Relaxed structures: Cu2B2S3Se

In Cu2B2S3Se, one S atom in 12 (site 2 of 2) was replaced by P, As or Te. All runs used one cell of 32 atoms, in which the atoms and the lattice relaxed.

Cu2B2S3Se (C2), relaxed in PBEsol (our DFT code):
{"group": "C2", "cell": {"a": 10.396, "b": 4.962, "c": 5.072, "beta": 118.27}, "sites": [["B", "4c", 0.1282, 0.5238, 0.3882], ["Cu", "4c", 0.1343, 0.0011, 0.8732], ["S", "2b", 0, 0.7197, 0.5], ["S", "4c", 0.2497, 0.7684, 0.3043], ["Se", "2a", 0, 0.3096, 0]]}

Cu2B2S3Se (C2), relaxed in SG4 (VASP):
{"group": "C2", "cell": {"a": 10.333, "b": 4.959, "c": 5.085, "beta": 118.45}, "sites": [["B", "4c", 0.1282, 0.5242, 0.3885], ["Cu", "4c", 0.1353, 0.0004, 0.8744], ["S", "2b", 0, 0.7186, 0.5], ["S", "4c", 0.2499, 0.7687, 0.3068], ["Se", "2a", 0, 0.3109, 0]]}

Cu2B2S3Se (C2), relaxed in r2SCAN+rVV10 (our DFT code):
{"group": "C2", "cell": {"a": 10.405, "b": 4.997, "c": 5.102, "beta": 118.39}, "sites": [["B", "4c", 0.1283, 0.5236, 0.388], ["Cu", "4c", 0.1337, 0.0012, 0.873], ["S", "2b", 0, 0.7184, 0.5], ["S", "4c", 0.2498, 0.7685, 0.3054], ["Se", "2a", 0, 0.311, 0]]}

Cu2B2S3Se (C2), relaxed in revPBE0 (our DFT code):
{"group": "C2", "cell": {"a": 10.406, "b": 5.085, "c": 5.191, "beta": 118.8}, "sites": [["B", "4c", 0.1284, 0.5232, 0.3875], ["Cu", "4c", 0.133, 0.0012, 0.8731], ["S", "2b", 0, 0.7118, 0.5], ["S", "4c", 0.2499, 0.7689, 0.3122], ["Se", "2a", 0, 0.3176, 0]]}

Cu2B2S3Se (C2), relaxed in HSE06 (our DFT code):
{"group": "C2", "cell": {"a": 10.372, "b": 5.054, "c": 5.159, "beta": 118.74}, "sites": [["B", "4c", 0.1283, 0.5233, 0.3876], ["Cu", "4c", 0.1331, 0.0013, 0.8732], ["S", "2b", 0, 0.7128, 0.5], ["S", "4c", 0.2499, 0.7688, 0.3111], ["Se", "2a", 0, 0.3166, 0]]}

P substituting for S (site 2 of 2) in Cu2B2S3Se (C2), 1 in 12, spin-polarized, relaxed in r2SCAN (our DFT code):
32
Lattice="-2.4303 5.0083 4.5292 -2.4684 -5.0032 4.503 10.4542 0.0399 -0.0079" pbc="T T T"
Cu 8.745 0.051 0.569
P 1.853 -1.145 1.382
S 7.092 1.375 1.385
B 5.619 0.151 1.749
S 9.201 -1.38 2.257
S 4.023 1.125 2.271
B 7.602 -2.355 2.753
B 2.396 0.135 2.757
B 7.622 2.65 2.764
S 6.129 -1.144 3.129
S 0.932 1.366 3.156
Cu 4.473 -2.487 3.928
Cu -0.742 0.02 3.927
Cu 4.526 2.531 3.945
Se -2.433 -3.476 4.521
Se 2.779 -0.914 4.522
Se 7.993 1.593 4.513
Se 2.833 4.096 4.515
Cu 1.074 -2.481 5.069
Cu 6.285 0.047 5.066
Cu 1.034 2.611 5.073
S -0.59 -1.147 5.891
S 4.639 1.377 5.905
B -2.053 -2.386 6.268
B 3.163 0.154 6.262
B -2.062 2.643 6.273
S 6.767 -1.386 6.73
S 1.533 1.139 6.751
B -0.072 0.145 7.27
S 3.696 -1.111 7.648
S -1.547 1.346 7.655
Cu -3.158 -0.058 8.488

P substituting for S (site 2 of 2) in Cu2B2S3Se (C2), 1 in 12, spin-polarized, relaxed in PBEsol (our DFT code):
32
Lattice="-2.4107 4.9594 4.4894 -2.4511 -4.9523 4.4597 10.4139 0.0419 0.0131" pbc="T T T"
Cu 8.705 0.056 0.583
P 1.847 -1.132 1.372
S 7.068 1.362 1.384
B 5.596 0.152 1.747
S 9.169 -1.355 2.257
S 4.01 1.126 2.26
B 7.577 -2.328 2.748
B 2.394 0.142 2.738
B 7.602 2.629 2.757
S 6.105 -1.131 3.125
S 0.931 1.352 3.143
Cu 4.47 -2.464 3.905
Cu -0.723 0.018 3.895
Cu 4.526 2.507 3.926
Se -2.411 -3.455 4.478
Se 2.78 -0.911 4.488
Se 7.974 1.57 4.496
Se 2.833 4.048 4.486
Cu 1.074 -2.45 5.028
Cu 6.261 0.054 5.036
Cu 1.044 2.583 5.025
S -0.574 -1.134 5.835
S 4.633 1.366 5.863
B -2.035 -2.362 6.21
B 3.158 0.158 6.221
B -2.045 2.617 6.221
S 6.753 -1.362 6.686
S 1.54 1.141 6.698
B -0.054 0.149 7.208
S 3.695 -1.097 7.603
S -1.527 1.336 7.6
Cu -3.116 -0.058 8.391

P substituting for S (site 2 of 2) in Cu2B2S3Se (C2), 1 in 12, spin-polarized, relaxed in r2SCAN+rVV10 (our DFT code):
32
Lattice="-2.4236 4.9912 4.516 -2.4626 -4.9859 4.4891 10.4259 0.0407 -0.0087" pbc="T T T"
Cu 8.719 0.053 0.566
P 1.849 -1.141 1.377
S 7.073 1.371 1.379
B 5.602 0.151 1.743
S 9.176 -1.371 2.249
S 4.012 1.125 2.264
B 7.582 -2.347 2.745
B 2.39 0.136 2.749
B 7.602 2.643 2.755
S 6.11 -1.14 3.121
S 0.928 1.362 3.15
Cu 4.462 -2.479 3.916
Cu -0.739 0.02 3.916
Cu 4.516 2.523 3.935
Se -2.426 -3.468 4.507
Se 2.772 -0.914 4.507
Se 7.971 1.585 4.499
Se 2.826 4.08 4.501
Cu 6.265 0.049 5.049
Cu 1.07 -2.472 5.053
Cu 1.032 2.602 5.055
S -0.588 -1.143 5.871
S 4.627 1.373 5.885
B -2.049 -2.378 6.248
B 3.152 0.155 6.242
B -2.058 2.634 6.254
S 6.748 -1.378 6.709
S 1.528 1.139 6.729
B -0.071 0.145 7.247
S 3.684 -1.106 7.627
S -1.544 1.342 7.634
Cu -3.147 -0.057 8.459

P substituting for S (site 2 of 2) in Cu2B2S3Se (C2), 1 in 12, spin-polarized, relaxed in revPBE0 (our DFT code):
32
Lattice="-2.4558 5.0671 4.6042 -2.5065 -5.0618 4.5709 10.4329 0.0537 -0.0931" pbc="T T T"
Cu 8.729 0.066 0.502
P 1.816 -1.152 1.421
S 7.053 1.404 1.374
B 5.599 0.155 1.723
S 9.158 -1.415 2.206
S 4.001 1.115 2.265
B 7.563 -2.384 2.725
B 7.585 2.695 2.735
B 2.378 0.147 2.79
S 6.105 -1.152 3.085
S 0.919 1.39 3.158
Cu 4.422 -2.511 3.933
Cu -0.777 0.019 3.976
Cu 4.491 2.567 3.954
Se 7.94 1.655 4.497
Se 2.803 4.182 4.546
Se -2.458 -3.496 4.593
Se 2.737 -0.887 4.554
Cu 1.034 -2.505 5.112
Cu 6.234 0.061 5.061
Cu 0.978 2.671 5.112
S -0.653 -1.155 5.992
S 4.569 1.405 5.963
B 3.105 0.171 6.302
B -2.101 -2.414 6.35
B -2.122 2.662 6.361
S 6.695 -1.416 6.747
S 1.467 1.139 6.805
B -0.131 0.15 7.353
S 3.637 -1.105 7.673
S -1.592 1.365 7.726
Cu -3.207 -0.078 8.632

P substituting for S (site 2 of 2) in Cu2B2S3Se (C2), 1 in 12, spin-polarized, relaxed in HSE06 (our DFT code):
32
Lattice="-2.4419 5.0365 4.5765 -2.4925 -5.0309 4.5429 10.398 0.0535 -0.0797" pbc="T T T"
Cu 8.698 0.065 0.509
P 1.814 -1.145 1.412
S 7.033 1.395 1.371
B 5.582 0.154 1.721
S 9.13 -1.4 2.206
S 3.99 1.114 2.258
B 7.541 -2.369 2.719
B 7.563 2.68 2.729
B 2.373 0.147 2.777
S 6.085 -1.145 3.081
S 0.918 1.381 3.148
Cu 4.413 -2.495 3.919
Cu 4.482 2.552 3.939
Cu -0.768 0.019 3.954
Se 2.734 -0.887 4.533
Se 7.919 1.64 4.483
Se 2.799 4.152 4.525
Se -2.444 -3.481 4.565
Cu 6.218 0.061 5.041
Cu 1.035 -2.489 5.085
Cu 0.985 2.651 5.084
S 4.563 1.396 5.932
S -0.641 -1.148 5.954
B -2.087 -2.399 6.314
B 3.101 0.171 6.273
B -2.107 2.647 6.325
S 6.681 -1.402 6.718
S 1.471 1.138 6.771
B -0.121 0.15 7.313
S 3.631 -1.099 7.642
S -1.579 1.357 7.688
Cu -3.185 -0.075 8.574

As substituting for S (site 2 of 2) in Cu2B2S3Se (C2), 1 in 12, spin-polarized, relaxed in r2SCAN (our DFT code):
32
Lattice="-2.4244 5.0384 4.537 -2.4755 -5.032 4.5023 10.4765 0.0532 0.0029" pbc="T T T"
Cu 8.766 0.054 0.594
As 1.883 -1.145 1.333
S 7.108 1.392 1.398
B 5.631 0.173 1.768
S 9.209 -1.395 2.271
S 4.049 1.173 2.291
B 7.598 -2.354 2.768
B 2.437 0.189 2.793
B 7.64 2.665 2.783
S 6.126 -1.137 3.138
S 0.936 1.376 3.161
Cu 4.467 -2.488 3.939
Cu -0.735 0.006 3.923
Cu 4.547 2.572 3.977
Se -2.46 -3.483 4.526
Se 2.793 -0.892 4.538
Se 8.005 1.587 4.523
Se 2.852 4.143 4.538
Cu 1.084 -2.474 5.069
Cu 6.29 0.051 5.085
Cu 1.159 2.551 5.073
S -0.59 -1.15 5.904
S 4.65 1.396 5.931
B -2.053 -2.396 6.276
B 3.184 0.156 6.291
B -2.098 2.618 6.274
S 6.777 -1.397 6.739
S 1.553 1.135 6.785
B -0.068 0.146 7.283
S 3.722 -1.11 7.674
S -1.536 1.363 7.667
Cu -3.208 0.021 8.374

As substituting for S (site 2 of 2) in Cu2B2S3Se (C2), 1 in 12, spin-polarized, relaxed in PBEsol (our DFT code):
32
Lattice="-2.4046 4.9902 4.4928 -2.4556 -4.9825 4.4567 10.4367 0.0527 0.0273" pbc="T T T"
Cu 8.729 0.054 0.612
As 1.88 -1.133 1.321
S 7.086 1.378 1.395
B 5.61 0.174 1.766
S 9.179 -1.374 2.274
S 4.037 1.175 2.279
B 7.573 -2.329 2.764
B 2.436 0.196 2.772
B 7.62 2.64 2.776
S 6.103 -1.125 3.135
S 0.934 1.359 3.144
Cu 4.463 -2.464 3.915
Cu -0.716 0.003 3.888
Cu 4.546 2.547 3.957
Se -2.44 -3.462 4.48
Se 2.794 -0.89 4.502
Se 7.988 1.561 4.505
Se 2.852 4.094 4.508
Cu 1.087 -2.443 5.026
Cu 1.171 2.52 5.027
Cu 6.27 0.055 5.057
S -0.572 -1.139 5.845
S 4.647 1.383 5.886
B -2.032 -2.374 6.216
B 3.184 0.157 6.249
B -2.079 2.592 6.216
S 6.766 -1.378 6.693
S 1.564 1.133 6.731
B -0.049 0.148 7.219
S 3.725 -1.1 7.626
S -1.513 1.354 7.607
Cu -3.169 0.025 8.274

As substituting for S (site 2 of 2) in Cu2B2S3Se (C2), 1 in 12, spin-polarized, relaxed in r2SCAN+rVV10 (our DFT code):
32
Lattice="-2.4174 5.0211 4.5239 -2.4694 -5.0142 4.4882 10.4461 0.0541 0.0016" pbc="T T T"
Cu 8.739 0.056 0.59
As 1.878 -1.141 1.328
S 7.088 1.388 1.392
B 5.613 0.173 1.761
S 9.182 -1.385 2.263
S 4.036 1.173 2.283
B 7.575 -2.345 2.759
B 2.43 0.189 2.785
B 7.618 2.657 2.774
S 6.105 -1.133 3.13
S 0.931 1.371 3.154
Cu 4.455 -2.48 3.927
Cu -0.732 0.006 3.912
Cu 4.536 2.563 3.966
Se -2.453 -3.475 4.512
Se 2.785 -0.892 4.523
Se 7.982 1.58 4.509
Se 2.845 4.127 4.524
Cu 1.079 -2.464 5.052
Cu 6.268 0.053 5.067
Cu 1.157 2.545 5.055
S -0.588 -1.145 5.884
S 4.637 1.392 5.911
B -2.048 -2.388 6.256
B 3.173 0.157 6.271
B -2.094 2.609 6.255
S 6.756 -1.389 6.715
S 1.547 1.136 6.763
B -0.069 0.147 7.26
S -1.534 1.36 7.647
S 3.709 -1.105 7.653
Cu -3.199 0.02 8.346

As substituting for S (site 2 of 2) in Cu2B2S3Se (C2), 1 in 12, spin-polarized, relaxed in revPBE0 (our DFT code):
32
Lattice="-2.4505 5.1002 4.6126 -2.5137 -5.0938 4.5711 10.4531 0.0669 -0.0844" pbc="T T T"
Cu 8.752 0.069 0.525
As 1.846 -1.153 1.37
S 7.068 1.421 1.387
B 5.61 0.178 1.739
S 9.163 -1.433 2.218
S 4.026 1.164 2.286
B 7.555 -2.383 2.739
B 2.416 0.201 2.823
B 7.6 2.712 2.753
S 6.099 -1.144 3.092
S 0.923 1.401 3.161
Cu 4.414 -2.514 3.946
Cu -0.772 0.006 3.971
Cu 4.509 2.609 3.987
Se 7.948 1.649 4.507
Se -2.486 -3.501 4.599
Se 2.751 -0.864 4.572
Se 2.819 4.231 4.57
Cu 1.044 -2.499 5.112
Cu 6.234 0.062 5.079
Cu 1.107 2.606 5.106
S -0.655 -1.158 6.006
S 4.576 1.424 5.991
B 3.124 0.172 6.334
B -2.104 -2.423 6.359
B -2.156 2.637 6.362
S 6.701 -1.426 6.757
S 1.485 1.134 6.84
B -0.129 0.15 7.368
S 3.661 -1.107 7.7
S -1.583 1.381 7.74
Cu -3.256 0.005 8.515

As substituting for S (site 2 of 2) in Cu2B2S3Se (C2), 1 in 12, spin-polarized, relaxed in HSE06 (our DFT code):
32
Lattice="-2.4365 5.0696 4.5844 -2.4994 -5.0629 4.5429 10.4174 0.0664 -0.0709" pbc="T T T"
Cu 8.72 0.069 0.533
As 1.843 -1.145 1.36
S 7.048 1.412 1.384
B 5.591 0.177 1.737
S 9.135 -1.419 2.218
S 4.014 1.163 2.279
B 7.533 -2.368 2.733
B 7.579 2.695 2.747
B 2.411 0.201 2.809
S 6.079 -1.138 3.088
S 0.921 1.392 3.15
Cu 4.406 -2.499 3.931
Cu -0.762 0.006 3.95
Cu 4.5 2.594 3.972
Se 2.747 -0.864 4.55
Se 7.927 1.634 4.493
Se 2.815 4.201 4.548
Se -2.472 -3.486 4.571
Cu 1.045 -2.484 5.085
Cu 6.217 0.063 5.059
Cu 1.113 2.589 5.08
S -0.643 -1.151 5.968
S 4.571 1.415 5.96
B -2.089 -2.409 6.322
B 3.12 0.171 6.304
B -2.14 2.622 6.325
S 6.686 -1.414 6.727
S 1.489 1.133 6.805
B -0.119 0.15 7.327
S 3.656 -1.101 7.668
S -1.569 1.373 7.701
Cu -3.235 0.007 8.458

Te substituting for S (site 2 of 2) in Cu2B2S3Se (C2), 1 in 12, relaxed in r2SCAN (our DFT code):
32
Lattice="-2.4264 5.0942 4.5314 -2.4694 -5.094 4.5078 10.523 0.0451 0.0327" pbc="T T T"
Cu 8.821 0.043 0.646
Te 1.936 -1.168 1.268
S 7.144 1.401 1.417
B 5.663 0.184 1.791
S 9.236 -1.448 2.298
S 4.093 1.23 2.31
B 7.598 -2.37 2.807
B 7.677 2.677 2.806
B 2.503 0.278 2.874
S 6.131 -1.139 3.153
S 0.945 1.399 3.168
Cu -0.715 -0.02 3.909
Cu 4.475 -2.521 3.964
Cu 4.58 2.607 4.025
Se 8.018 -3.437 4.545
Se 8.04 1.548 4.535
Se 2.836 -0.883 4.571
Se 2.879 4.196 4.558
Cu 1.112 -2.483 5.068
Cu 6.305 0.035 5.122
Cu 1.34 2.448 5.082
S -0.577 -1.168 5.913
S 4.675 1.403 5.971
B -2.049 -2.416 6.273
B 3.234 0.125 6.349
B -2.172 2.546 6.279
S 6.813 -1.436 6.761
S 1.614 1.094 6.835
B -0.04 0.124 7.299
S 3.784 -1.151 7.72
S -1.527 1.36 7.681
Cu -3.282 0.126 8.223

Te substituting for S (site 2 of 2) in Cu2B2S3Se (C2), 1 in 12, relaxed in PBEsol (our DFT code):
32
Lattice="-2.4049 5.0429 4.4878 -2.4471 -5.0419 4.4638 10.4793 0.0438 0.0597" pbc="T T T"
Cu 8.781 0.039 0.665
Te 1.933 -1.154 1.257
S 7.122 1.384 1.416
B 5.64 0.184 1.793
S 9.204 -1.425 2.306
S 4.081 1.233 2.299
B 7.572 -2.343 2.803
B 7.655 2.648 2.803
B 2.502 0.28 2.857
S 0.944 1.38 3.15
S 6.106 -1.127 3.152
Cu 4.469 -2.496 3.945
Cu -0.695 -0.023 3.877
Cu 4.577 2.582 4.007
Se 7.996 -3.414 4.527
Se 2.837 -0.882 4.539
Se 8.023 1.52 4.518
Se 2.877 4.147 4.529
Cu 1.117 -2.455 5.026
Cu 1.351 2.419 5.042
Cu 6.285 0.036 5.096
S -0.556 -1.157 5.855
S 4.674 1.389 5.928
B -2.023 -2.394 6.216
B -2.15 2.52 6.223
B 3.238 0.123 6.309
S 6.802 -1.419 6.718
S 1.625 1.09 6.785
B -0.022 0.126 7.236
S -1.501 1.351 7.621
S 3.788 -1.14 7.676
Cu -3.247 0.128 8.133

Te substituting for S (site 2 of 2) in Cu2B2S3Se (C2), 1 in 12, relaxed in SG4 (VASP):
32
Lattice="-2.4049 5.0431 4.4973 -2.4499 -5.0417 4.4713 10.4129 0.0471 0.0206" pbc="T T T"
Cu 8.717 0.039 0.628
Te 1.916 -1.153 1.251
S 7.067 1.388 1.399
B 5.596 0.191 1.774
S 9.135 -1.432 2.269
S 4.048 1.236 2.282
B 7.509 -2.338 2.775
B 2.48 0.29 2.845
B 7.598 2.649 2.774
S 6.055 -1.122 3.119
S 0.929 1.383 3.137
Cu 4.429 -2.497 3.929
Cu -0.694 -0.034 3.88
Cu 4.542 2.581 4
Se 7.925 -3.402 4.498
Se 2.805 -0.869 4.526
Se 7.958 1.524 4.487
Se 2.846 4.158 4.521
Cu 1.085 -2.447 5.011
Cu 1.333 2.415 5.037
Cu 6.215 0.04 5.069
S -0.581 -1.155 5.869
S 4.614 1.393 5.925
B -2.035 -2.392 6.225
B -2.161 2.515 6.23
B 3.193 0.125 6.301
S 6.731 -1.424 6.69
S 1.589 1.082 6.781
B -0.049 0.127 7.235
S -1.514 1.352 7.618
S 3.743 -1.139 7.653
Cu -3.261 0.13 8.138

Te substituting for S (site 2 of 2) in Cu2B2S3Se (C2), 1 in 12, relaxed in r2SCAN+rVV10 (our DFT code):
32
Lattice="-2.4193 5.0769 4.5162 -2.4615 -5.0763 4.4927 10.4924 0.0441 0.0335" pbc="T T T"
Cu 8.793 0.042 0.645
Te 1.933 -1.165 1.261
S 7.125 1.395 1.411
B 5.645 0.183 1.785
S 9.21 -1.441 2.292
S 4.08 1.23 2.302
B 7.576 -2.361 2.799
B 7.656 2.666 2.798
B 2.496 0.277 2.864
S 6.11 -1.135 3.145
S 0.94 1.393 3.159
Cu -0.711 -0.019 3.897
Cu 4.463 -2.512 3.952
Cu 4.569 2.598 4.015
Se 7.995 -3.428 4.53
Se 8.018 1.538 4.521
Se 2.872 4.179 4.543
Se 2.828 -0.884 4.556
Cu 1.108 -2.474 5.05
Cu 6.284 0.034 5.105
Cu 1.34 2.439 5.065
S -0.573 -1.164 5.891
S 4.663 1.397 5.95
B -2.043 -2.408 6.252
B 3.225 0.123 6.33
B -2.165 2.537 6.259
S 6.794 -1.43 6.738
S 1.61 1.092 6.813
B -0.04 0.124 7.275
S 3.774 -1.148 7.698
S -1.522 1.356 7.658
Cu -3.274 0.127 8.193

Te substituting for S (site 2 of 2) in Cu2B2S3Se (C2), 1 in 12, relaxed in revPBE0 (our DFT code):
32
Lattice="-2.4546 5.1656 4.5988 -2.5023 -5.1659 4.5733 10.4925 0.0508 -0.0545" pbc="T T T"
Cu 8.801 0.048 0.577
Te 1.911 -1.186 1.29
S 7.1 1.427 1.4
B 5.636 0.188 1.759
S 9.19 -1.499 2.241
S 4.066 1.219 2.303
B 7.553 -2.404 2.774
B 7.631 2.717 2.773
B 2.472 0.281 2.88
S 6.104 -1.149 3.102
S 0.931 1.427 3.163
Cu 4.419 -2.55 3.964
Cu -0.755 -0.017 3.953
Cu 4.529 2.649 4.033
Se 7.958 -3.447 4.529
Se 7.973 1.605 4.514
Se 2.791 -0.858 4.592
Se 2.834 4.29 4.585
Cu 1.074 -2.517 5.106
Cu 6.246 0.032 5.12
Cu 1.297 2.487 5.118
S -0.64 -1.181 6.008
S 4.596 1.426 6.026
B -2.097 -2.448 6.353
B 3.171 0.13 6.384
B -2.212 2.577 6.354
S 6.735 -1.48 6.782
S 1.548 1.081 6.89
B -0.103 0.123 7.377
S 3.721 -1.162 7.736
S -1.574 1.375 7.742
Cu -3.343 0.124 8.35

Te substituting for S (site 2 of 2) in Cu2B2S3Se (C2), 1 in 12, relaxed in HSE06 (our DFT code):
32
Lattice="-2.4403 5.1341 4.5701 -2.4873 -5.1341 4.5446 10.4572 0.0499 -0.0397" pbc="T T T"
Cu 8.77 0.047 0.586
Te 1.908 -1.179 1.282
S 7.08 1.417 1.397
B 5.618 0.187 1.758
S 9.163 -1.484 2.242
S 4.054 1.218 2.295
B 7.531 -2.389 2.769
B 7.61 2.7 2.768
B 2.468 0.281 2.868
S 6.083 -1.143 3.099
S 0.929 1.416 3.152
Cu 4.411 -2.535 3.949
Cu -0.744 -0.018 3.931
Cu 4.521 2.632 4.018
Se 7.937 -3.432 4.514
Se 7.954 1.589 4.5
Se 2.788 -0.858 4.571
Se 2.832 4.259 4.563
Cu 1.076 -2.501 5.079
Cu 6.231 0.033 5.099
Cu 1.303 2.472 5.091
S -0.627 -1.175 5.969
S 4.592 1.417 5.995
B -2.081 -2.434 6.315
B -2.197 2.561 6.317
B 3.169 0.129 6.355
S 6.722 -1.467 6.751
S 1.553 1.079 6.855
B -0.092 0.124 7.335
S 3.718 -1.156 7.704
S -1.559 1.367 7.703
Cu -3.322 0.124 8.295
